Relaxed structures: Y2ZnSb4

In Y2ZnSb4, every Zn atom was replaced by Li or Ga. Each began in the structure of Y2ZnSb4, and the atoms and the lattice relaxed within its symmetry.

Y2ZnSb4 (P-4m2), relaxed in WC (GPAW):
{"group": "P-4m2", "cell": {"a": 4.26, "c": 9.741}, "sites": [["Sb", "1c", 0.5, 0.5, 0.5], ["Sb", "1d", 0, 0, 0.5], ["Sb", "2g", 0, 0.5, 0.8406], ["Y", "2g", 0, 0.5, 0.251], ["Zn", "1a", 0, 0, 0]]}

Y2ZnSb4 (P-4m2), relaxed in optPBE-vdW (VASP):
{"group": "P-4m2", "cell": {"a": 4.333, "c": 10.072}, "sites": [["Sb", "1c", 0.5, 0.5, 0.5], ["Sb", "1d", 0, 0, 0.5], ["Sb", "2g", 0, 0.5, 0.8396], ["Y", "2g", 0, 0.5, 0.2535], ["Zn", "1a", 0, 0, 0]]}

Y2ZnSb4 (P-4m2), relaxed in HSE06 (our DFT code):
{"group": "P-4m2", "cell": {"a": 4.281, "c": 9.991}, "sites": [["Sb", "1c", 0.5, 0.5, 0.5], ["Sb", "1d", 0, 0, 0.5], ["Sb", "2g", 0, 0.5, 0.8406], ["Y", "2g", 0, 0.5, 0.2549], ["Zn", "1a", 0, 0, 0]]}

Y2ZnSb4 (P-4m2), relaxed in optB88-vdW (CP2K):
{"group": "P-4m2", "cell": {"a": 4.355, "c": 10.026}, "sites": [["Sb", "1c", 0.5, 0.5, 0.5], ["Sb", "1d", 0, 0, 0.5], ["Sb", "2g", 0, 0.5, 0.8396], ["Y", "2g", 0, 0.5, 0.253], ["Zn", "1a", 0, 0, 0]]}

Y2LiSb4 (P-4m2), relaxed in PBEsol (our DFT code):
{"group": "P-4m2", "cell": {"a": 4.292, "c": 9.372}, "sites": [["Li", "1a", 0, 0, 0], ["Sb", "1c", 0.5, 0.5, 0.5], ["Sb", "1d", 0, 0, 0.5], ["Sb", "2g", 0, 0.5, 0.8525], ["Y", "2g", 0, 0.5, 0.2406]]}

Y2LiSb4 (P-4m2), relaxed in optPBE-vdW (VASP):
{"group": "P-4m2", "cell": {"a": 4.366, "c": 9.624}, "sites": [["Li", "1a", 0, 0, 0], ["Sb", "1c", 0.5, 0.5, 0.5], ["Sb", "1d", 0, 0, 0.5], ["Sb", "2g", 0, 0.5, 0.8532], ["Y", "2g", 0, 0.5, 0.2412]]}

Y2LiSb4 (P-4m2), relaxed in HSE06 (our DFT code):
{"group": "P-4m2", "cell": {"a": 4.321, "c": 9.498}, "sites": [["Li", "1a", 0, 0, 0], ["Sb", "1c", 0.5, 0.5, 0.5], ["Sb", "1d", 0, 0, 0.5], ["Sb", "2g", 0, 0.5, 0.8535], ["Y", "2g", 0, 0.5, 0.241]]}

Y2LiSb4 (P-4m2), relaxed in optB88-vdW (CP2K):
{"group": "P-4m2", "cell": {"a": 4.379, "c": 9.638}, "sites": [["Li", "1a", 0, 0, 0], ["Sb", "1c", 0.5, 0.5, 0.5], ["Sb", "1d", 0, 0, 0.5], ["Sb", "2g", 0, 0.5, 0.8529], ["Y", "2g", 0, 0.5, 0.2412]]}

Y2GaSb4 (P-4m2), relaxed in PBEsol (our DFT code):
{"group": "P-4m2", "cell": {"a": 4.265, "c": 10.044}, "sites": [["Ga", "1a", 0, 0, 0], ["Sb", "1c", 0.5, 0.5, 0.5], ["Sb", "1d", 0, 0, 0.5], ["Sb", "2g", 0, 0.5, 0.832], ["Y", "2g", 0, 0.5, 0.2658]]}

Y2GaSb4 (P-4m2), relaxed in WC (GPAW):
{"group": "P-4m2", "cell": {"a": 4.258, "c": 10.088}, "sites": [["Ga", "1a", 0, 0, 0], ["Sb", "1c", 0.5, 0.5, 0.5], ["Sb", "1d", 0, 0, 0.5], ["Sb", "2g", 0, 0.5, 0.8318], ["Y", "2g", 0, 0.5, 0.2668]]}

Y2GaSb4 (P-4m2), relaxed in optPBE-vdW (VASP):
{"group": "P-4m2", "cell": {"a": 4.317, "c": 10.563}, "sites": [["Ga", "1a", 0, 0, 0], ["Sb", "1c", 0.5, 0.5, 0.5], ["Sb", "1d", 0, 0, 0.5], ["Sb", "2g", 0, 0.5, 0.8303], ["Y", "2g", 0, 0.5, 0.2719]]}

Y2GaSb4 (P-4m2), relaxed in HSE06 (our DFT code):
{"group": "P-4m2", "cell": {"a": 4.257, "c": 10.445}, "sites": [["Ga", "1a", 0, 0, 0], ["Sb", "1c", 0.5, 0.5, 0.5], ["Sb", "1d", 0, 0, 0.5], ["Sb", "2g", 0, 0.5, 0.8353], ["Y", "2g", 0, 0.5, 0.2721]]}

Y2GaSb4 (P-4m2), relaxed in optB88-vdW (CP2K):
{"group": "P-4m2", "cell": {"a": 4.324, "c": 10.609}, "sites": [["Ga", "1a", 0, 0, 0], ["Sb", "1c", 0.5, 0.5, 0.5], ["Sb", "1d", 0, 0, 0.5], ["Sb", "2g", 0, 0.5, 0.8294], ["Y", "2g", 0, 0.5, 0.2721]]}

Y2LiSb4 (P-4m2), held on the lattice of Y2ZnSb4, relaxed in r2SCAN (our DFT code):
{"group": "P-4m2", "cell": {"a": 4.277, "c": 10.101}, "sites": [["Li", "1a", 0, 0, 0], ["Sb", "1c", 0.5, 0.5, 0.5], ["Sb", "1d", 0, 0, 0.5], ["Sb", "2g", 0, 0.5, 0.8501], ["Y", "2g", 0, 0.5, 0.2473]]}

Y2LiSb4 (P-4m2), held on the lattice of Y2ZnSb4, relaxed in PBEsol (our DFT code):
{"group": "P-4m2", "cell": {"a": 4.264, "c": 9.733}, "sites": [["Li", "1a", 0, 0, 0], ["Sb", "1c", 0.5, 0.5, 0.5], ["Sb", "1d", 0, 0, 0.5], ["Sb", "2g", 0, 0.5, 0.8502], ["Y", "2g", 0, 0.5, 0.245]]}

Y2LiSb4 (P-4m2), held on the lattice of Y2ZnSb4, relaxed in optPBE-vdW (VASP):
{"group": "P-4m2", "cell": {"a": 4.333, "c": 10.071}, "sites": [["Li", "1a", 0, 0, 0], ["Sb", "1c", 0.5, 0.5, 0.5], ["Sb", "1d", 0, 0, 0.5], ["Sb", "2g", 0, 0.5, 0.849], ["Y", "2g", 0, 0.5, 0.2474]]}

Y2LiSb4 (P-4m2), held on the lattice of Y2ZnSb4, relaxed in HSE06 (our DFT code):
{"group": "P-4m2", "cell": {"a": 4.281, "c": 9.988}, "sites": [["Li", "1a", 0, 0, 0], ["Sb", "1c", 0.5, 0.5, 0.5], ["Sb", "1d", 0, 0, 0.5], ["Sb", "2g", 0, 0.5, 0.8522], ["Y", "2g", 0, 0.5, 0.2454]]}

Y2LiSb4 (P-4m2), held on the lattice of Y2ZnSb4, relaxed in optB88-vdW (CP2K):
{"group": "P-4m2", "cell": {"a": 4.355, "c": 10.028}, "sites": [["Li", "1a", 0, 0, 0], ["Sb", "1c", 0.5, 0.5, 0.5], ["Sb", "1d", 0, 0, 0.5], ["Sb", "2g", 0, 0.5, 0.8492], ["Y", "2g", 0, 0.5, 0.2466]]}
